Relaxed structures: MoGe2

Shear strain was applied to MoGe2 between [001] and [100]. The strain is the decrease of the right angle between them, in hundredths of a radian. Only the atoms relaxed in the strained cells.

MoGe2 (I4/mmm), relaxed in rVV10 (VASP):
{"group": "I4/mmm", "cell": {"a": 3.376, "c": 8.429}, "sites": [["Ge", "4e", 0, 0, 0.339], ["Mo", "2a", 0, 0, 0]]}

MoGe2 (I4/mmm), relaxed in r2SCAN+D3(BJ)-ATM (our DFT code):
{"group": "I4/mmm", "cell": {"a": 3.308, "c": 8.164}, "sites": [["Ge", "4e", 0, 0, 0.3381], ["Mo", "2a", 0, 0, 0]]}

MoGe2 (I4/mmm), relaxed in MS-B86bl (VASP):
{"group": "I4/mmm", "cell": {"a": 3.316, "c": 8.189}, "sites": [["Ge", "4e", 0, 0, 0.338], ["Mo", "2a", 0, 0, 0]]}

MoGe2 (I4/mmm), relaxed in WC (SIESTA):
{"group": "I4/mmm", "cell": {"a": 3.317, "c": 8.253}, "sites": [["Ge", "4e", 0, 0, 0.3377], ["Mo", "2a", 0, 0, 0]]}

MoGe2 (I4/mmm), +1.5% shear strain between [001] and [100], relaxed in r2SCAN (our DFT code):
{"group": "C2/m", "cell": {"a": 8.791, "b": 3.319, "c": 3.319, "beta": 111.32}, "sites": [["Ge", "4i", 0.1616, 0.5, 0.6613], ["Mo", "2a", 0, 0, 0]]}

MoGe2 (I4/mmm), +1.5% shear strain between [001] and [100], relaxed in PBEsol (our DFT code):
{"group": "C2/m", "cell": {"a": 8.78, "b": 3.297, "c": 3.297, "beta": 111.19}, "sites": [["Ge", "4i", 0.1622, 0.5, 0.662], ["Mo", "2a", 0, 0, 0]]}

MoGe2 (I4/mmm), +1.5% shear strain between [001] and [100], relaxed in rVV10 (VASP):
{"group": "C2/m", "cell": {"a": 9.033, "b": 3.376, "c": 3.377, "beta": 111.09}, "sites": [["Ge", "4i", 0.161, 0.5, 0.661], ["Mo", "2a", 0, 0, 0]]}

MoGe2 (I4/mmm), +1.5% shear strain between [001] and [100], relaxed in r2SCAN+D3(BJ)-ATM (our DFT code):
{"group": "C2/m", "cell": {"a": 8.763, "b": 3.308, "c": 3.308, "beta": 111.31}, "sites": [["Ge", "4i", 0.1619, 0.5, 0.6615], ["Mo", "2a", 0, 0, 0]]}

MoGe2 (I4/mmm), +1.5% shear strain between [001] and [100], relaxed in MS-B86bl (VASP):
{"group": "C2/m", "cell": {"a": 8.788, "b": 3.316, "c": 3.316, "beta": 111.31}, "sites": [["Ge", "4i", 0.1619, 0.5, 0.664], ["Mo", "2a", 0, 0, 0]]}

MoGe2 (I4/mmm), +1.5% shear strain between [001] and [100], relaxed in HSE06 (our DFT code):
{"group": "C2/m", "cell": {"a": 8.756, "b": 3.303, "c": 3.303, "beta": 111.3}, "sites": [["Ge", "4i", 0.1614, 0.5, 0.6611], ["Mo", "2a", 0, 0, 0]]}

MoGe2 (I4/mmm), +1.5% shear strain between [001] and [100], relaxed in HSE12 (our DFT code):
{"group": "C2/m", "cell": {"a": 8.734, "b": 3.296, "c": 3.296, "beta": 111.31}, "sites": [["Ge", "4i", 0.1613, 0.5, 0.6611], ["Mo", "2a", 0, 0, 0]]}

MoGe2 (I4/mmm), +3% shear strain between [001] and [100], relaxed in r2SCAN (our DFT code):
{"group": "C2/m", "cell": {"a": 8.745, "b": 3.319, "c": 3.32, "beta": 110.58}, "sites": [["Ge", "4i", 0.1617, 0.5, 0.661], ["Mo", "2a", 0, 0, 0]]}

MoGe2 (I4/mmm), +3% shear strain between [001] and [100], relaxed in PBEsol (our DFT code):
{"group": "C2/m", "cell": {"a": 8.735, "b": 3.297, "c": 3.297, "beta": 110.45}, "sites": [["Ge", "4i", 0.1623, 0.5, 0.6618], ["Mo", "2a", 0, 0, 0]]}

MoGe2 (I4/mmm), +3% shear strain between [001] and [100], relaxed in rVV10 (VASP):
{"group": "C2/m", "cell": {"a": 8.987, "b": 3.376, "c": 3.377, "beta": 110.34}, "sites": [["Ge", "4i", 0.161, 0.5, 0.6609], ["Mo", "2a", 0, 0, 0]]}

MoGe2 (I4/mmm), +3% shear strain between [001] and [100], relaxed in r2SCAN+D3(BJ)-ATM (our DFT code):
{"group": "C2/m", "cell": {"a": 8.718, "b": 3.308, "c": 3.308, "beta": 110.57}, "sites": [["Ge", "4i", 0.1619, 0.5, 0.6611], ["Mo", "2a", 0, 0, 0]]}

MoGe2 (I4/mmm), +3% shear strain between [001] and [100], relaxed in MS-B86bl (VASP):
{"group": "C2/m", "cell": {"a": 8.743, "b": 3.316, "c": 3.316, "beta": 110.56}, "sites": [["Ge", "4i", 0.1618, 0.5, 0.6648], ["Mo", "2a", 0, 0, 0]]}

MoGe2 (I4/mmm), +3% shear strain between [001] and [100], relaxed in HSE06 (our DFT code):
{"group": "C2/m", "cell": {"a": 8.711, "b": 3.303, "c": 3.304, "beta": 110.56}, "sites": [["Ge", "4i", 0.1614, 0.5, 0.6608], ["Mo", "2a", 0, 0, 0]]}

MoGe2 (I4/mmm), +3% shear strain between [001] and [100], relaxed in HSE12 (our DFT code):
{"group": "C2/m", "cell": {"a": 8.688, "b": 3.296, "c": 3.297, "beta": 110.57}, "sites": [["Ge", "4i", 0.1613, 0.5, 0.6608], ["Mo", "2a", 0, 0, 0]]}

MoGe2 (I4/mmm), +4.5% shear strain between [001] and [100], relaxed in r2SCAN (our DFT code):
{"group": "C2/m", "cell": {"a": 8.7, "b": 3.319, "c": 3.32, "beta": 109.83}, "sites": [["Ge", "4i", 0.1618, 0.5, 0.6607], ["Mo", "2a", 0, 0, 0]]}

MoGe2 (I4/mmm), +4.5% shear strain between [001] and [100], relaxed in PBEsol (our DFT code):
{"group": "C2/m", "cell": {"a": 8.69, "b": 3.297, "c": 3.298, "beta": 109.7}, "sites": [["Ge", "4i", 0.1623, 0.5, 0.6616], ["Mo", "2a", 0, 0, 0]]}

MoGe2 (I4/mmm), +4.5% shear strain between [001] and [100], relaxed in rVV10 (VASP):
{"group": "C2/m", "cell": {"a": 8.94, "b": 3.376, "c": 3.377, "beta": 109.59}, "sites": [["Ge", "4i", 0.1611, 0.5, 0.6608], ["Mo", "2a", 0, 0, 0]]}

MoGe2 (I4/mmm), +4.5% shear strain between [001] and [100], relaxed in r2SCAN+D3(BJ)-ATM (our DFT code):
{"group": "C2/m", "cell": {"a": 8.672, "b": 3.308, "c": 3.309, "beta": 109.83}, "sites": [["Ge", "4i", 0.162, 0.5, 0.6608], ["Mo", "2a", 0, 0, 0]]}

MoGe2 (I4/mmm), +4.5% shear strain between [001] and [100], relaxed in MS-B86bl (VASP):
{"group": "C2/m", "cell": {"a": 8.697, "b": 3.316, "c": 3.317, "beta": 109.82}, "sites": [["Ge", "4i", 0.162, 0.5, 0.6665], ["Mo", "2a", 0, 0, 0]]}

MoGe2 (I4/mmm), +4.5% shear strain between [001] and [100], relaxed in HSE06 (our DFT code):
{"group": "C2/m", "cell": {"a": 8.665, "b": 3.303, "c": 3.304, "beta": 109.81}, "sites": [["Ge", "4i", 0.1614, 0.5, 0.6606], ["Mo", "2a", 0, 0, 0]]}

MoGe2 (I4/mmm), +4.5% shear strain between [001] and [100], relaxed in HSE12 (our DFT code):
{"group": "C2/m", "cell": {"a": 8.643, "b": 3.296, "c": 3.297, "beta": 109.82}, "sites": [["Ge", "4i", 0.1614, 0.5, 0.6605], ["Mo", "2a", 0, 0, 0]]}

MoGe2 (I4/mmm), +4.5% shear strain between [001] and [100], relaxed in WC (SIESTA):
{"group": "C2/m", "cell": {"a": 8.756, "b": 3.317, "c": 3.318, "beta": 109.66}, "sites": [["Ge", "4i", 0.1623, 0.5, 0.6613], ["Mo", "2a", 0, 0, 0]]}
